Relaxed structures: BaSc2TiO6

In BaSc2TiO6, every Ba atom was replaced by Sr or Pb. Each began in the structure of BaSc2TiO6, and the atoms and the lattice relaxed within its symmetry.

BaSc2TiO6 (R32), unstable to distortion according to a learned potential, relaxed in r2SCAN (VASP):
{"group": "R32", "cell": {"a": 5.624, "c": 14.483}, "sites": [["Ba", "3b", 0, 0, 0.5], ["O", "9d", 0, 0.3264, 0], ["O", "9e", 0, 0.553, 0.5], ["Sc", "6c", 0, 0, 0.2441], ["Ti", "3a", 0, 0, 0]]}

SrSc2TiO6 (R32), unstable to distortion according to a learned potential, relaxed in r2SCAN (VASP):
{"group": "R32", "cell": {"a": 5.568, "c": 14.173}, "sites": [["O", "9d", 0, 0.3297, 0], ["O", "9e", 0, 0.5761, 0.5], ["Sc", "6c", 0, 0, 0.2446], ["Sr", "3b", 0, 0, 0.5], ["Ti", "3a", 0, 0, 0]]}

PbSc2TiO6 (R32), unstable to distortion according to a learned potential, relaxed in PBE (VASP):
{"group": "R32", "cell": {"a": 5.619, "c": 14.427}, "sites": [["O", "9d", 0, 0.3269, 0], ["O", "9e", 0, 0.5737, 0.5], ["Pb", "3b", 0, 0, 0.5], ["Sc", "6c", 0, 0, 0.2446], ["Ti", "3a", 0, 0, 0]]}

SrSc2TiO6 (R32), held on the lattice of BaSc2TiO6, relaxed in r2SCAN (VASP):
{"group": "R32", "cell": {"a": 5.624, "c": 14.483}, "sites": [["O", "9d", 0, 0.3267, 0], ["O", "9e", 0, 0.576, 0.5], ["Sc", "6c", 0, 0, 0.2429], ["Sr", "3b", 0, 0, 0.5], ["Ti", "3a", 0, 0, 0]]}

SrSc2TiO6 (R32), held on the lattice of BaSc2TiO6, relaxed in PBE (VASP):
{"group": "R32", "cell": {"a": 5.659, "c": 14.648}, "sites": [["O", "9d", 0, 0.3255, 0], ["O", "9e", 0, 0.5767, 0.5], ["Sc", "6c", 0, 0, 0.2418], ["Sr", "3b", 0, 0, 0.5], ["Ti", "3a", 0, 0, 0]]}
